Relaxed structures: InGa7PSb7

One point defect at a time was put into InGa7PSb7: Sb vacancy (site 1 of 7); Sb interstitial. The perfect cell has 32 atoms. Its lattice was held, and the atoms relaxed.

InGa7PSb7 (Cm), relaxed in r2SCAN:
{"group": "Cm", "cell": {"a": 28.243, "b": 4.321, "c": 7.47, "beta": 95.15}, "sites": [["Ga", "2a", 0.0034, 0, 0.0224], ["Ga", "2a", 0.1194, 0, 0.3661], ["Ga", "2a", 0.1261, 0.5, 0.8773], ["Ga", "2a", 0.248, 0, 0.7447], ["Ga", "2a", 0.2494, 0.5, 0.2541], ["Ga", "2a", 0.3727, 0, 0.1218], ["Ga", "2a", 0.3766, 0.5, 0.6305], ["In", "2a", 0.0047, 0.5, 0.482], ["P", "2a", 0.0345, 0, 0.3319], ["Sb", "2a", 0.0327, 0.5, 0.8571], ["Sb", "2a", 0.1537, 0, 0.711], ["Sb", "2a", 0.155, 0.5, 0.2218], ["Sb", "2a", 0.2786, 0, 0.0906], ["Sb", "2a", 0.2821, 0.5, 0.5971], ["Sb", "2a", 0.4046, 0, 0.4648], ["Sb", "2a", 0.4081, 0.5, 0.9767]]}

A neutral Sb vacancy (site 1 of 7) in InGa7PSb7 (Cm), 32-atom cell, relaxed in r2SCAN:
31
Lattice="-0.6636 -4.3214 7.4407 0.6636 -4.3214 -7.4407 14.1216 2.1607 -0.0128" pbc="T T T"
Ga 7.556 -2.168 -5.576
P 1.434 -4.31 -4.896
Ga 3.836 -4.398 -4.805
Sb 11.777 -4.31 -3.959
In 0.839 -2.112 -3.437
Sb 8.263 -2.171 -3.01
Ga 10.923 -2.113 -2.721
Sb 4.473 -4.387 -2.2
Ga 7.15 -4.316 -1.889
Ga 7.081 -0.068 -1.908
Ga 2.856 -2.426 -1.192
Sb 1.081 -6.438 -1.084
Ga 3.708 -6.607 -0.964
Sb 11.479 -6.456 -0.173
Sb 11.748 -2.093 -0.184
Ga 0.419 -4.073 0.1
Ga 14.048 -6.097 0.389
Sb 7.83 -0.016 0.645
Sb 7.891 -4.312 0.682
Ga 10.479 -0.037 0.917
Ga 10.591 -4.218 0.997
Sb 4.074 -2.207 1.354
Sb 4.244 -6.484 1.626
Ga 6.747 -2.175 1.766
P 0.81 -4.343 2.471
Ga 3.163 -4.278 2.732
Sb 11.345 -4.294 3.574
In -0.174 -2.217 3.563
Sb 7.44 -2.196 4.375
Ga 10.153 -2.175 4.651
Sb 3.753 -4.545 5.319

A neutral Sb vacancy (site 1 of 7) in InGa7PSb7 (Cm), 32-atom cell, relaxed in PBEsol (doubtful: it relaxed to a cell whose proportions differ from the given one's by over 8%):
31
Lattice="-0.6584 -4.307 7.4112 0.6584 -4.307 -7.4112 14.065 2.1535 -0.0081" pbc="T T T"
Ga 7.531 -2.155 -5.546
P 1.429 -4.293 -4.877
Ga 3.828 -4.386 -4.778
Sb 11.732 -4.292 -3.943
In 0.821 -2.1 -3.453
Sb 8.238 -2.161 -2.988
Ga 10.891 -2.099 -2.708
Sb 4.436 -4.367 -2.176
Ga 7.107 -4.294 -1.874
Ga 7.025 -0.075 -1.894
Sb 1.09 -6.4 -1.081
Ga 2.718 -2.484 -1.145
Ga 3.715 -6.607 -0.961
Sb 11.43 -6.433 -0.18
Sb 11.751 -2.072 -0.189
Ga 0.476 -4.02 0.081
Ga 13.996 -6.079 0.379
Sb 7.805 -0.015 0.643
Sb 7.875 -4.292 0.68
Ga 10.447 -0.041 0.908
Ga 10.57 -4.186 0.98
Sb 4.056 -2.205 1.339
Sb 4.23 -6.456 1.627
Ga 6.717 -2.164 1.762
P 0.814 -4.321 2.456
Ga 3.161 -4.256 2.753
Sb 11.302 -4.269 3.55
In -0.165 -2.205 3.55
Sb 7.392 -2.192 4.363
Ga 10.099 -2.164 4.628
Sb 3.709 -4.594 5.335

A neutral Sb interstitial in InGa7PSb7 (Cm), 32-atom cell, relaxed in r2SCAN:
33
Lattice="-0.6636 -4.3214 7.4407 0.6636 -4.3214 -7.4407 14.1216 2.1607 -0.0128" pbc="T T T"
Ga 0.889 -4.351 -7.236
Ga 7.545 -2.235 -5.561
P 1.495 -4.439 -4.951
Ga 3.858 -4.408 -4.724
Sb 11.821 -4.473 -4.059
In 0.734 -2.216 -3.862
Sb 8.289 -2.244 -3.044
Sb 12.438 -2.12 -2.644
Sb 4.53 -4.361 -2.153
Ga 10.222 -0.628 -1.981
Ga 7.096 -0.141 -1.965
Ga 7.148 -4.339 -1.939
Sb 1.053 -6.541 -1.094
Sb 1.02 -2.221 -1.033
Ga 3.659 -6.51 -0.906
Ga 3.646 -2.215 -0.902
Sb 11.684 -6.572 -0.198
Sb 11.69 -2.341 0.207
Ga 0.271 -4.416 0.264
Sb 7.747 -4.383 0.641
Sb 7.808 -0.041 0.613
Ga 10.342 -4.553 0.756
Ga 10.431 -0.026 0.791
Sb 4.268 -6.559 1.643
Sb 4.328 -2.212 1.634
Ga 6.955 -2.181 1.885
P 0.988 -4.393 2.497
Ga 3.314 -4.368 2.743
Sb 11.365 -4.042 3.125
In -0.133 -2.327 3.535
Sb 7.503 -2.224 4.46
Ga 10.14 -2.257 4.739
Sb 3.836 -4.359 5.324

A neutral Sb interstitial in InGa7PSb7 (Cm), 32-atom cell, relaxed in PBEsol (doubtful: it relaxed to a cell whose proportions differ from the given one's by over 8%):
33
Lattice="-0.6584 -4.307 7.4112 0.6584 -4.307 -7.4112 14.065 2.1535 -0.0081" pbc="T T T"
Ga 0.891 -4.324 -7.208
Ga 7.499 -2.257 -5.54
P 1.463 -4.421 -4.923
Ga 3.82 -4.403 -4.712
Sb 11.732 -4.355 -3.989
In 0.723 -2.187 -3.863
Sb 8.39 -2.33 -3.07
Sb 12.469 -2.039 -2.551
Sb 4.508 -4.355 -2.159
Ga 7.12 -4.349 -1.961
Ga 7.108 -0.251 -2.009
Ga 10.179 -0.546 -1.912
Sb 1.051 -6.512 -1.107
Sb 0.996 -2.209 -1.039
Ga 3.662 -6.5 -0.909
Ga 3.625 -2.221 -0.905
Sb 11.644 -6.557 -0.202
Ga 0.258 -4.401 0.263
Sb 11.621 -2.32 0.265
Sb 7.68 -4.392 0.622
Sb 7.765 -0.06 0.577
Ga 10.272 -4.553 0.754
Ga 10.375 -0.003 0.849
Sb 4.233 -6.544 1.641
Sb 4.315 -2.205 1.623
Ga 6.942 -2.187 1.876
P 0.979 -4.359 2.49
Ga 3.303 -4.348 2.733
Sb 11.302 -4.008 3.125
In -0.174 -2.313 3.512
Sb 7.475 -2.268 4.448
Ga 10.109 -2.182 4.707
Sb 3.844 -4.366 5.298
